Relaxed structures from a DFT study of N on O's site in Ga2O3 (R-3c)

They can include metastable forms and reference structures, such as a clean host or a free molecule. Learned potentials proposed many of the starting structures, and made any amorphous part.

A periodic cell (Ga76NO113, charge +2, atomic moments summing to 0.8 μB), relaxed in r2SCAN:
190
Lattice="7.4783 10.0743 4.4812 12.4638 -1.4392 -4.4812 -4.9855 11.5135 -4.4812" pbc="T T T"
O 5.675 10.197 -7.875
O 8.265 8.572 -7.761
O 8.456 11.521 -7.824
Ga 7.375 10.117 -7.145
Ga 10.055 11.639 -6.494
Ga 7.494 7.183 -6.425
Ga 4.957 11.511 -6.437
O 9.213 13.16 -5.65
O 9.214 4.466 -5.599
O 6.497 5.757 -5.6
O 11.483 5.771 -5.595
O 4.211 7.037 -5.616
O 9.219 7.103 -5.578
O 1.737 8.753 -5.601
O 6.717 8.77 -5.624
O 11.702 8.776 -5.586
O 4.005 10.062 -5.605
O 6.742 11.321 -5.627
O 1.746 11.375 -5.593
O 11.766 11.409 -5.61
O 4.248 13.069 -5.581
O 6.492 14.399 -5.62
O 11.494 14.391 -5.605
O 9.208 15.712 -5.603
N 9.241 10.451 -5.144
Ga 7.47 12.964 -4.898
Ga 7.48 4.317 -4.768
Ga 12.463 4.324 -4.788
Ga -0.001 8.636 -4.776
Ga 4.905 8.588 -4.79
Ga 2.496 12.946 -4.77
Ga 12.499 12.967 -4.775
Ga 9.974 17.264 -4.788
Ga 10.028 8.582 -4.664
Ga 12.459 1.455 -4.204
Ga 4.983 5.739 -4.185
Ga 9.969 5.736 -4.177
Ga -2.485 10.09 -4.174
Ga 2.48 10.074 -4.182
Ga 12.521 10.075 -4.188
Ga 5.006 14.364 -4.187
Ga 9.984 14.377 -4.202
Ga 12.436 18.683 -4.217
Ga 7.295 9.832 -4.149
O 8.701 11.173 -4.035
O 8.451 -0.004 -3.359
O 10.733 1.299 -3.355
O 8.237 2.998 -3.355
O 13.216 3.02 -3.378
O 5.967 4.309 -3.36
O 10.955 4.308 -3.367
O 3.242 5.619 -3.374
O 8.236 5.608 -3.353
O 13.221 5.631 -3.365
O 0.755 7.328 -3.362
O 5.739 7.326 -3.376
O -1.51 8.649 -3.352
O 3.459 8.626 -3.363
O 13.467 8.621 -3.357
O 0.75 9.95 -3.355
O 3.255 11.637 -3.357
O 13.241 11.651 -3.352
O 6.077 12.861 -3.393
O 10.962 12.929 -3.371
O 0.991 12.956 -3.361
O 8.237 14.147 -3.368
O 3.279 14.247 -3.35
O -1.736 14.303 -3.393
O 13.232 14.267 -3.359
O 5.756 15.924 -3.358
O 10.727 15.944 -3.371
O 15.726 15.992 -3.351
O 8.46 17.247 -3.367
O 13.456 17.286 -3.358
O 10.717 18.566 -3.365
O 10.727 7.296 -3.321
O 8.444 8.575 -3.337
O 5.669 9.93 -3.341
O 10.847 9.881 -3.269
O -1.749 11.665 -3.327
Ga 14.954 2.934 -2.557
Ga 7.487 15.819 -2.551
Ga 4.985 2.874 -2.541
Ga 9.969 2.878 -2.542
Ga 7.465 7.144 -2.502
Ga -2.474 7.207 -2.527
Ga 2.485 7.184 -2.538
Ga 12.483 7.195 -2.517
Ga 0.01 11.52 -2.532
Ga 4.975 11.518 -2.519
Ga 10.127 11.465 -2.477
Ga 14.971 11.511 -2.526
Ga 2.508 15.823 -2.529
Ga 12.465 15.833 -2.545
Ga 9.966 20.137 -2.537
Ga 2.496 4.319 -1.956
Ga 12.462 4.335 -1.963
Ga 9.953 17.255 -1.96
Ga 4.995 -0.003 -1.932
Ga 7.485 4.297 -1.939
Ga 0.005 8.646 -1.944
Ga 4.97 8.61 -1.928
Ga 9.986 8.591 -1.879
Ga 14.959 8.631 -1.948
Ga 2.503 12.95 -1.944
Ga 7.434 13.045 -1.858
Ga 12.505 12.963 -1.941
Ga 17.451 12.967 -1.936
Ga 0.016 17.265 -1.947
Ga 4.992 17.273 -1.929
O 9.216 10.204 -1.168
O 6.562 11.496 -1.194
O 9.203 12.773 -1.206
O 4.232 1.567 -1.121
O 1.51 2.877 -1.131
O 6.505 2.867 -1.118
O -0.754 4.189 -1.131
O 4.234 4.182 -1.132
O 9.22 4.17 -1.114
O 1.734 5.882 -1.132
O 6.725 5.87 -1.114
O 11.707 5.879 -1.11
O 16.699 5.88 -1.127
O 4.002 7.179 -1.124
O 8.989 7.172 -1.094
O 13.98 7.194 -1.116
O 1.742 8.505 -1.125
O 6.72 8.496 -1.124
O 11.722 8.488 -1.085
O 16.697 8.5 -1.139
O 4.25 10.205 -1.113
O 14.21 10.2 -1.114
O 1.532 11.505 -1.12
O 11.517 11.524 -1.085
O 16.475 11.522 -1.122
O 4.261 12.822 -1.129
O 14.218 12.822 -1.11
O 1.768 14.524 -1.117
O 11.708 14.509 -1.128
O 6.688 14.562 -1.109
O 4.01 15.843 -1.106
O 8.98 15.796 -1.147
O 1.744 17.14 -1.111
O 6.73 17.142 -1.12
O 4.227 18.851 -1.096
O 6.496 20.158 -1.105
Ga 2.496 1.442 -0.322
Ga 4.987 5.747 -0.294
Ga 9.977 5.729 -0.28
Ga 2.509 10.064 -0.292
Ga 7.487 10.059 -0.297
Ga 12.487 10.058 -0.271
Ga 17.434 10.076 -0.317
Ga 4.961 14.404 -0.264
Ga 9.973 14.372 -0.31
Ga 2.489 18.71 -0.296
Ga 5.005 2.882 0.284
Ga 2.49 7.202 0.288
Ga 7.486 7.182 0.313
Ga 12.464 7.182 0.307
Ga 4.981 11.51 0.302
Ga 9.979 11.494 0.319
Ga 14.955 11.51 0.303
Ga 2.506 15.85 0.303
Ga 7.478 15.845 0.302
O 5.755 4.444 1.121
O 8.473 5.746 1.135
O 3.486 5.774 1.112
O 10.73 7.048 1.14
O 5.752 7.065 1.123
O 3.259 8.762 1.11
O 8.247 8.764 1.114
O 13.217 8.753 1.136
O 5.979 10.077 1.105
O 10.95 10.06 1.123
O 3.253 11.387 1.119
O 8.238 11.383 1.102
O 13.221 11.375 1.132
O 5.749 13.075 1.104
O 10.719 13.076 1.103
O 3.479 14.401 1.13
O 8.457 14.375 1.085
O 5.746 15.705 1.134
Ga 4.991 8.636 1.932
Ga 7.478 12.949 1.942
Ga 9.977 8.624 1.959
Ga 7.483 10.073 2.525
O 6.509 8.64 3.367
O 9.212 9.949 3.369
O 6.723 11.638 3.361

A periodic cell (Ga76NO113, charge +5), relaxed in r2SCAN:
190
Lattice="7.4783 10.0743 4.4812 12.4638 -1.4392 -4.4812 -4.9855 11.5135 -4.4812" pbc="T T T"
Ga 7.467 10.079 -8.415
O 5.683 10.165 -7.856
O 8.285 8.512 -7.825
O 8.438 11.558 -7.814
Ga 10.035 11.662 -6.573
Ga 7.538 7.152 -6.523
Ga 4.854 11.474 -6.525
O 9.201 4.453 -5.611
O 6.519 5.814 -5.603
O 11.454 5.754 -5.588
O 4.239 7.112 -5.602
O 9.185 7.118 -5.599
O 1.712 8.771 -5.598
O 11.642 8.763 -5.593
O 6.721 9.01 -5.649
O 3.976 10.075 -5.601
N 7.414 10.076 -5.599
O 6.719 11.145 -5.553
O 1.709 11.389 -5.61
O 11.648 11.394 -5.603
O 4.234 13.029 -5.599
O 9.191 13.026 -5.599
O 6.514 14.326 -5.596
O 11.469 14.39 -5.618
O 9.209 15.682 -5.593
Ga 7.458 4.325 -4.78
Ga 12.463 4.323 -4.78
Ga -0.017 8.62 -4.784
Ga 2.481 12.952 -4.775
Ga 12.458 12.958 -4.774
Ga 9.947 17.268 -4.779
Ga 4.85 8.668 -4.682
Ga 7.538 12.993 -4.68
Ga 10.031 8.484 -4.627
Ga 12.445 1.513 -4.163
Ga 9.975 5.67 -4.173
Ga 4.983 5.782 -4.192
Ga -2.436 10.042 -4.166
Ga 2.409 10.097 -4.186
Ga 12.439 10.076 -4.187
Ga 4.991 14.368 -4.186
Ga 10.006 14.43 -4.177
Ga 12.383 18.665 -4.178
O 8.404 -0.029 -3.396
O 8.222 2.988 -3.361
O 13.233 3.026 -3.354
O 5.971 4.346 -3.365
O 10.952 4.255 -3.356
O 8.243 5.595 -3.364
O 13.206 5.61 -3.362
O 3.251 5.654 -3.364
O 0.734 7.334 -3.361
O 5.741 7.382 -3.402
O -1.517 8.603 -3.355
O 8.437 8.589 -3.386
O 13.402 8.632 -3.361
O 10.665 9.926 -3.412
O 0.692 9.959 -3.359
O 3.192 11.644 -3.358
O 8.29 11.636 -3.376
O 13.182 11.647 -3.362
O 5.995 12.909 -3.391
O 0.946 12.969 -3.358
O 10.965 12.985 -3.365
O 3.251 14.238 -3.36
O -1.75 14.33 -3.417
O 13.229 14.277 -3.36
O 5.745 15.932 -3.362
O 10.753 15.99 -3.365
O 15.739 15.956 -3.389
O 8.456 17.263 -3.364
O 10.679 18.587 -3.361
O 10.723 1.249 -3.32
O 10.706 7.254 -3.305
O 3.42 8.674 -3.33
O 5.682 9.982 -3.347
O -1.8 11.665 -3.308
O 8.268 14.259 -3.335
O 13.476 17.312 -3.329
Ga 7.468 10.071 -2.79
Ga 7.46 7.117 -2.558
Ga 10.036 11.548 -2.555
Ga 9.947 2.837 -2.522
Ga 4.988 2.905 -2.548
Ga 14.966 2.953 -2.542
Ga -2.472 7.152 -2.541
Ga 2.455 7.196 -2.537
Ga 12.479 7.165 -2.524
Ga -0.025 11.532 -2.526
Ga 14.919 11.516 -2.538
Ga 4.902 11.559 -2.546
Ga 2.497 15.809 -2.539
Ga 7.476 15.844 -2.534
Ga 12.482 15.846 -2.528
Ga 9.894 20.137 -2.536
Ga 4.961 0.019 -1.955
Ga 2.503 4.343 -1.952
Ga 14.919 8.64 -1.95
Ga 0.009 17.267 -1.955
Ga 7.482 4.297 -1.945
Ga 12.442 4.291 -1.939
Ga -0.024 8.64 -1.947
Ga 9.982 8.572 -1.877
Ga 4.91 8.651 -1.905
Ga 17.427 12.938 -1.948
Ga 2.458 12.956 -1.943
Ga 7.51 13.003 -1.901
Ga 12.464 12.976 -1.945
Ga 4.985 17.245 -1.949
Ga 9.967 17.273 -1.947
O 6.743 8.64 -1.262
O 9.079 10.156 -1.255
O 6.595 11.427 -1.253
O 16.677 8.48 -1.152
O 4.218 1.577 -1.13
O 1.479 2.899 -1.143
O 6.491 2.879 -1.124
O -0.775 4.152 -1.111
O 4.233 4.2 -1.126
O 9.217 4.152 -1.119
O 1.727 5.893 -1.122
O 6.712 5.918 -1.133
O 11.701 5.864 -1.119
O 16.715 5.896 -1.119
O 3.994 7.204 -1.12
O 8.957 7.169 -1.1
O 13.96 7.192 -1.121
O 1.708 8.511 -1.124
O 11.696 8.501 -1.115
O 4.207 10.236 -1.093
O 14.178 10.21 -1.122
O 1.464 11.521 -1.118
O 11.448 11.494 -1.134
O 16.454 11.511 -1.125
O 4.244 12.813 -1.125
O 9.238 12.816 -1.102
O 14.187 12.83 -1.122
O 1.726 14.521 -1.12
O 6.715 14.518 -1.113
O 11.722 14.549 -1.121
O 3.994 15.822 -1.116
O 8.988 15.837 -1.127
O 1.729 17.138 -1.128
O 6.712 17.132 -1.121
O 4.241 18.85 -1.142
O 6.453 20.177 -1.11
Ga 2.506 1.502 -0.362
Ga 9.975 5.716 -0.29
Ga 4.973 5.769 -0.301
Ga 2.444 10.078 -0.292
Ga 12.452 10.065 -0.296
Ga 17.372 10.064 -0.336
Ga 4.982 14.396 -0.293
Ga 9.985 14.423 -0.294
Ga 2.517 18.658 -0.341
Ga 7.467 10.077 -0.164
Ga 5.009 2.91 0.278
Ga 7.503 7.141 0.302
Ga 2.467 7.208 0.285
Ga 12.452 7.174 0.296
Ga 4.909 11.515 0.307
Ga 14.914 11.524 0.289
Ga 9.991 11.57 0.301
Ga 2.493 15.805 0.293
Ga 7.482 15.838 0.292
O 5.75 4.48 1.11
O 8.467 5.728 1.125
O 3.494 5.802 1.12
O 10.721 7.04 1.111
O 5.773 7.13 1.116
O 3.209 8.773 1.108
O 8.233 8.752 1.116
O 13.156 8.769 1.124
O 5.939 10.076 1.118
O 10.864 10.078 1.119
O 3.2 11.386 1.125
O 8.233 11.401 1.12
O 13.174 11.386 1.107
O 5.764 13.017 1.124
O 10.732 13.112 1.123
O 3.479 14.368 1.117
O 8.47 14.411 1.111
O 5.749 15.659 1.128
Ga 4.914 8.635 1.931
Ga 9.987 8.583 1.939
Ga 7.498 13.009 1.936
Ga 7.467 10.075 2.399
O 6.595 8.724 3.491
O 9.077 9.994 3.495
O 6.743 11.507 3.505

A periodic cell (Ga76NO113, charge +4, atomic moments summing to 0.8 μB), relaxed in r2SCAN:
190
Lattice="7.4783 10.0743 4.4812 12.4638 -1.4392 -4.4812 -4.9855 11.5135 -4.4812" pbc="T T T"
Ga 7.471 10.094 -8.299
O 5.673 10.171 -7.883
O 8.288 8.503 -7.85
O 8.462 11.585 -7.839
Ga 10.04 11.658 -6.57
Ga 7.493 7.238 -6.481
Ga 4.931 11.463 -6.49
O 6.682 8.938 -5.652
O 9.2 4.46 -5.609
O 6.515 5.821 -5.603
O 11.453 5.763 -5.591
O 4.246 7.11 -5.604
O 9.182 7.125 -5.606
O 1.718 8.77 -5.603
O 11.651 8.763 -5.597
O 3.98 10.075 -5.602
N 7.463 10.071 -5.591
O 6.686 11.21 -5.556
O 1.716 11.389 -5.608
O 11.656 11.394 -5.604
O 4.242 13.03 -5.598
O 9.189 13.018 -5.598
O 6.512 14.317 -5.6
O 11.465 14.388 -5.618
O 9.207 15.677 -5.597
Ga 7.455 4.334 -4.785
Ga 12.464 4.337 -4.782
Ga -0.007 8.622 -4.788
Ga 2.492 12.946 -4.778
Ga 12.458 12.962 -4.772
Ga 9.948 17.258 -4.778
Ga 4.93 8.679 -4.717
Ga 7.497 12.908 -4.726
Ga 10.036 8.486 -4.635
Ga 12.439 1.524 -4.183
Ga 9.975 5.675 -4.175
Ga 4.984 5.789 -4.195
Ga -2.433 10.047 -4.184
Ga 2.439 10.085 -4.191
Ga 12.445 10.077 -4.19
Ga 4.996 14.364 -4.187
Ga 9.978 14.411 -4.177
Ga 12.387 18.66 -4.194
O 8.426 -0.018 -3.383
O 8.225 2.992 -3.36
O 13.235 3.028 -3.36
O 5.972 4.345 -3.367
O 10.954 4.259 -3.357
O 8.245 5.595 -3.363
O 13.212 5.611 -3.364
O 3.251 5.652 -3.367
O 0.739 7.334 -3.364
O 5.742 7.367 -3.38
O -1.515 8.611 -3.36
O 8.463 8.56 -3.366
O 13.406 8.632 -3.36
O 10.666 9.928 -3.421
O 0.708 9.957 -3.365
O 3.199 11.644 -3.354
O 8.292 11.649 -3.355
O 13.187 11.647 -3.361
O 5.986 12.918 -3.371
O 0.951 12.967 -3.359
O 10.963 12.979 -3.364
O 3.252 14.241 -3.36
O 8.246 14.246 -3.35
O -1.741 14.328 -3.416
O 13.227 14.275 -3.36
O 5.746 15.934 -3.362
O 10.745 15.977 -3.367
O 15.719 15.972 -3.376
O 8.458 17.261 -3.367
O 13.465 17.302 -3.352
O 10.685 18.583 -3.366
O 10.724 1.263 -3.345
O 10.716 7.255 -3.309
O 3.444 8.663 -3.346
O 5.674 9.976 -3.322
O -1.796 11.661 -3.304
Ga 7.475 10.056 -2.921
Ga 4.99 2.906 -2.551
Ga 9.952 2.831 -2.522
Ga 14.966 2.947 -2.543
Ga 7.455 7.109 -2.545
Ga -2.496 7.176 -2.543
Ga 2.466 7.204 -2.545
Ga 12.484 7.162 -2.523
Ga -0.016 11.527 -2.531
Ga 10.038 11.542 -2.543
Ga 14.927 11.519 -2.535
Ga 4.908 11.563 -2.53
Ga 2.499 15.813 -2.535
Ga 7.483 15.835 -2.541
Ga 12.481 15.848 -2.531
Ga 9.924 20.146 -2.535
Ga 4.974 0.017 -1.956
Ga 2.504 4.349 -1.957
Ga -0.019 8.64 -1.955
Ga 14.925 8.64 -1.951
Ga 0.007 17.264 -1.955
Ga 7.489 4.292 -1.947
Ga 12.441 4.28 -1.937
Ga 4.918 8.648 -1.914
Ga 9.982 8.568 -1.874
Ga 17.431 12.95 -1.95
Ga 2.459 12.959 -1.944
Ga 7.505 13.003 -1.913
Ga 12.467 12.978 -1.945
Ga 4.988 17.247 -1.949
Ga 9.976 17.275 -1.945
O 1.485 2.908 -1.153
O 16.676 8.483 -1.156
O 6.747 8.621 -1.249
O 9.098 10.159 -1.249
O 6.577 11.448 -1.227
O 4.222 1.575 -1.131
O 6.495 2.874 -1.125
O -0.768 4.169 -1.122
O 4.236 4.2 -1.129
O 9.221 4.152 -1.119
O 1.729 5.898 -1.126
O 6.719 5.904 -1.126
O 11.707 5.86 -1.119
O 16.704 5.891 -1.128
O 3.995 7.203 -1.118
O 8.967 7.162 -1.093
O 13.964 7.189 -1.122
O 1.712 8.514 -1.128
O 11.701 8.502 -1.116
O 4.206 10.231 -1.089
O 14.184 10.21 -1.119
O 1.468 11.521 -1.118
O 11.457 11.495 -1.133
O 16.457 11.517 -1.128
O 4.234 12.818 -1.116
O 9.237 12.818 -1.101
O 14.189 12.832 -1.121
O 1.727 14.523 -1.118
O 6.715 14.523 -1.11
O 11.721 14.546 -1.121
O 3.996 15.827 -1.113
O 8.991 15.837 -1.131
O 1.73 17.137 -1.131
O 6.717 17.135 -1.124
O 4.242 18.848 -1.146
O 6.464 20.175 -1.115
Ga 2.504 1.506 -0.369
Ga 9.981 5.714 -0.287
Ga 4.976 5.768 -0.301
Ga 2.451 10.078 -0.291
Ga 12.459 10.066 -0.294
Ga 17.378 10.067 -0.329
Ga 4.982 14.399 -0.29
Ga 9.984 14.422 -0.298
Ga 2.514 18.661 -0.329
Ga 7.468 10.08 -0.188
Ga 5.014 2.906 0.276
Ga 2.473 7.207 0.282
Ga 7.503 7.151 0.303
Ga 12.462 7.177 0.298
Ga 4.923 11.515 0.305
Ga 14.926 11.522 0.296
Ga 9.988 11.564 0.3
Ga 2.495 15.82 0.3
Ga 7.477 15.84 0.29
O 5.751 4.475 1.111
O 8.469 5.732 1.127
O 3.493 5.795 1.117
O 10.729 7.044 1.111
O 5.77 7.122 1.112
O 3.215 8.772 1.109
O 8.236 8.757 1.115
O 13.174 8.77 1.124
O 5.948 10.077 1.118
O 10.878 10.078 1.117
O 3.207 11.389 1.125
O 8.236 11.395 1.121
O 13.182 11.388 1.108
O 5.761 13.03 1.126
O 10.734 13.109 1.121
O 3.477 14.378 1.12
O 8.468 14.412 1.107
O 5.741 15.677 1.128
Ga 4.928 8.637 1.932
Ga 9.986 8.589 1.935
Ga 7.498 13.001 1.931
Ga 7.468 10.072 2.424
O 6.576 8.704 3.465
O 9.096 9.99 3.485
O 6.746 11.527 3.489

A periodic cell (Ga32NO47, charge +3), relaxed in r2SCAN:
80
Lattice="-4.9855 -8.6352 0 -9.971 0 0 -4.9855 -2.8784 -8.9624" pbc="T T T"
Ga -12.398 -4.434 -8.819
Ga -10.017 -8.591 -8.701
Ga -7.492 -4.32 -8.708
Ga -14.954 -8.664 -8.646
O -8.989 -10.014 -7.86
O -16.716 -8.77 -7.873
O -9.176 -7.059 -7.869
O -14.22 -6.982 -7.851
O -11.472 -5.789 -7.855
O -9.204 -4.457 -7.858
O -6.801 -2.736 -7.871
O -14.017 -10.1 -7.816
O -11.728 -8.775 -7.834
O -6.389 -5.669 -7.834
O -11.764 -3.032 -7.56
O -13.757 -4.005 -7.336
Ga -5.163 -2.693 -7.083
Ga -12.471 -7.196 -7.016
Ga -7.441 -7.13 -7.042
Ga -9.866 -2.938 -6.899
Ga -17.446 -9.877 -6.45
N -12.786 -3.305 -6.516
Ga -12.499 -10.035 -6.42
Ga -9.935 -5.819 -6.438
Ga -14.964 -5.783 -6.316
O -15.759 -10.231 -5.614
O -10.675 -10.231 -5.596
O -13.248 -8.514 -5.594
O -8.268 -8.465 -5.587
O -15.949 -7.231 -5.608
O -10.957 -7.22 -5.611
O -13.219 -5.942 -5.589
O -8.185 -5.894 -5.626
O -5.685 -4.12 -5.613
O -8.414 -2.85 -5.554
O -10.551 -4.272 -5.516
Ga -14.977 -8.667 -4.76
Ga -9.985 -8.621 -4.758
Ga -12.318 -4.442 -4.816
Ga -7.483 -4.336 -4.777
Ga -12.484 -7.234 -4.187
Ga -7.485 -7.198 -4.17
Ga -9.944 -2.907 -4.132
Ga -5.114 -2.898 -4.068
O -3.99 -4.302 -3.483
O -11.484 -8.656 -3.362
O -6.508 -8.648 -3.363
O -11.718 -5.672 -3.353
O -6.722 -5.62 -3.381
O -11.731 -3.022 -3.432
O -4.217 -1.363 -3.435
O -14.208 -7.346 -3.344
O -9.225 -7.347 -3.34
O -8.985 -4.339 -3.307
O -6.799 -3.017 -3.324
O -9.243 -1.314 -3.342
Ga -4.997 -5.762 -2.577
Ga -7.513 -1.419 -2.576
Ga -2.501 -1.447 -2.569
Ga -9.984 -5.788 -2.535
Ga -12.496 -4.316 -2.023
Ga -14.978 -8.627 -1.943
Ga -9.977 -8.643 -1.943
Ga -7.506 -4.34 -1.931
O -8.238 -8.791 -1.153
O -13.503 -5.71 -1.184
O -5.753 -4.434 -1.152
O -3.224 -2.756 -1.151
O -13.22 -8.781 -1.06
O -5.76 -7.067 -1.112
O -8.498 -5.766 -1.091
O -10.795 -4.531 -1.143
O -8.303 -2.746 -1.083
O -10.912 -1.452 -1.081
O -5.959 -1.472 -1.149
O -10.771 -7.142 -1.048
Ga -12.552 -7.112 -0.405
Ga -10.062 -3.012 -0.399
Ga -7.508 -7.207 -0.32
Ga -4.948 -2.897 -0.305

A periodic cell (Ga76NO113, charge +4, atomic moments summing to 0.8 μB), relaxed in r2SCAN:
190
Lattice="7.4783 10.0743 4.4812 12.4638 -1.4392 -4.4812 -4.9855 11.5135 -4.4812" pbc="T T T"
Ga 7.465 10.086 -8.399
O 5.674 10.176 -7.897
O 8.284 8.519 -7.833
O 8.454 11.562 -7.831
Ga 10.042 11.657 -6.574
Ga 7.498 7.227 -6.493
Ga 4.912 11.464 -6.508
O 6.625 8.955 -5.702
O 9.202 4.462 -5.598
O 6.515 5.822 -5.6
O 11.454 5.763 -5.58
O 4.233 7.096 -5.601
O 9.18 7.132 -5.597
O 1.721 8.767 -5.594
O 11.674 8.755 -5.595
O 3.982 10.076 -5.597
O 6.701 11.232 -5.617
O 1.717 11.384 -5.599
O 11.657 11.39 -5.603
O 4.243 13.029 -5.598
O 9.191 13.017 -5.596
O 6.509 14.333 -5.597
O 11.465 14.386 -5.608
O 9.207 15.675 -5.588
N 7.379 10.06 -5.438
Ga 7.455 4.334 -4.777
Ga 12.465 4.332 -4.777
Ga -0.006 8.621 -4.782
Ga 2.494 12.944 -4.773
Ga 12.46 12.958 -4.767
Ga 9.949 17.257 -4.774
Ga 4.877 8.653 -4.706
Ga 7.51 12.975 -4.709
Ga 10.088 8.452 -4.625
Ga 12.444 1.518 -4.168
Ga 9.97 5.666 -4.156
Ga 4.988 5.779 -4.186
Ga -2.436 10.041 -4.168
Ga 2.439 10.094 -4.177
Ga 12.451 10.081 -4.183
Ga 4.989 14.364 -4.181
Ga 9.992 14.41 -4.163
Ga 12.383 18.662 -4.187
O 8.42 -0.023 -3.382
O 8.226 2.992 -3.356
O 5.971 4.336 -3.364
O 3.254 5.647 -3.361
O 8.238 5.598 -3.351
O 13.213 5.61 -3.357
O 0.745 7.331 -3.358
O 5.749 7.369 -3.381
O 13.409 8.633 -3.356
O 10.662 9.928 -3.424
O 0.712 9.954 -3.359
Ga 7.503 10.05 -3.379
O 13.195 11.647 -3.36
O 5.991 12.912 -3.375
O 0.955 12.962 -3.355
O 10.963 12.969 -3.354
O 3.249 14.243 -3.359
O -1.744 14.327 -3.412
O 13.226 14.275 -3.355
O 5.742 15.931 -3.355
O 10.746 15.977 -3.361
O 15.723 15.975 -3.369
O 8.457 17.257 -3.36
O 10.683 18.58 -3.358
O 10.723 1.265 -3.342
O 13.235 3.026 -3.35
O 10.956 4.257 -3.35
O 10.726 7.24 -3.293
O 8.492 8.534 -3.335
O -1.512 8.608 -3.349
O 3.443 8.664 -3.335
O 5.68 9.966 -3.307
O 3.214 11.645 -3.346
O -1.792 11.656 -3.298
O 8.297 11.677 -3.336
O 8.252 14.253 -3.34
O 13.464 17.301 -3.349
Ga 9.951 2.832 -2.518
Ga 4.985 2.898 -2.547
Ga 14.964 2.946 -2.534
Ga 7.451 7.107 -2.499
Ga -2.491 7.175 -2.529
Ga 2.473 7.198 -2.535
Ga 12.491 7.164 -2.509
Ga -0.011 11.524 -2.526
Ga 10.043 11.537 -2.503
Ga 14.936 11.515 -2.535
Ga 4.922 11.562 -2.497
Ga 2.497 15.816 -2.533
Ga 7.476 15.834 -2.529
Ga 12.481 15.845 -2.526
Ga 9.919 20.139 -2.527
Ga 2.503 4.342 -1.952
Ga -0.006 8.628 -1.953
Ga 14.927 8.641 -1.951
Ga 4.972 0.012 -1.946
Ga 7.485 4.283 -1.939
Ga 12.444 4.293 -1.935
Ga 4.941 8.642 -1.891
Ga 17.436 12.95 -1.94
Ga 2.462 12.96 -1.939
Ga 7.494 12.99 -1.886
Ga 12.474 12.977 -1.938
Ga 4.986 17.248 -1.944
Ga 0.006 17.265 -1.945
Ga 9.965 17.268 -1.944
Ga 9.98 8.581 -1.842
O 6.731 8.535 -1.172
O 16.677 8.48 -1.158
O 9.174 10.185 -1.18
O 6.52 11.498 -1.16
O 4.221 1.571 -1.12
O 1.484 2.903 -1.144
O 6.493 2.866 -1.121
O -0.765 4.166 -1.109
O 4.233 4.192 -1.125
O 9.221 4.15 -1.113
O 1.73 5.894 -1.12
O 6.715 5.877 -1.112
O 11.708 5.862 -1.107
O 16.704 5.892 -1.117
O 3.999 7.195 -1.114
O 8.974 7.16 -1.085
O 13.967 7.189 -1.116
O 1.72 8.511 -1.123
O 11.708 8.504 -1.108
O 4.21 10.223 -1.092
O 14.189 10.209 -1.117
O 1.473 11.52 -1.114
O 11.479 11.502 -1.122
O 16.458 11.516 -1.121
O 4.223 12.829 -1.108
O 9.233 12.821 -1.098
O 14.197 12.832 -1.118
O 1.725 14.524 -1.115
O 6.71 14.525 -1.104
O 11.722 14.543 -1.115
O 3.994 15.829 -1.107
O 8.987 15.832 -1.122
O 1.729 17.136 -1.12
O 6.715 17.135 -1.117
O 4.242 18.849 -1.136
O 6.461 20.172 -1.101
Ga 2.502 1.499 -0.365
Ga 9.976 5.714 -0.279
Ga 4.975 5.757 -0.289
Ga 2.46 10.079 -0.289
Ga 7.468 10.076 -0.296
Ga 12.467 10.068 -0.282
Ga 17.381 10.064 -0.336
Ga 4.976 14.401 -0.278
Ga 9.984 14.414 -0.29
Ga 2.514 18.662 -0.33
Ga 5.013 2.9 0.281
Ga 2.475 7.204 0.287
Ga 7.486 7.168 0.314
Ga 12.462 7.176 0.306
Ga 4.95 11.518 0.31
Ga 9.981 11.539 0.308
Ga 14.928 11.522 0.297
Ga 2.493 15.822 0.303
Ga 7.477 15.838 0.297
O 5.746 4.466 1.121
O 8.463 5.74 1.134
O 3.489 5.792 1.124
O 10.731 7.041 1.121
O 5.761 7.105 1.141
O 3.214 8.769 1.111
O 8.252 8.763 1.102
O 13.176 8.765 1.132
O 5.95 10.058 1.102
O 10.894 10.075 1.144
O 3.22 11.387 1.125
O 8.222 11.401 1.105
O 13.19 11.384 1.118
O 10.729 13.097 1.126
O 3.476 14.385 1.129
O 8.468 14.412 1.115
O 5.743 15.681 1.137
O 5.754 13.043 1.151
Ga 4.926 8.639 1.93
Ga 9.986 8.585 1.94
Ga 7.5 12.996 1.936
Ga 7.471 10.071 2.363
O 6.592 8.716 3.469
O 9.082 9.991 3.487
O 6.751 11.514 3.484
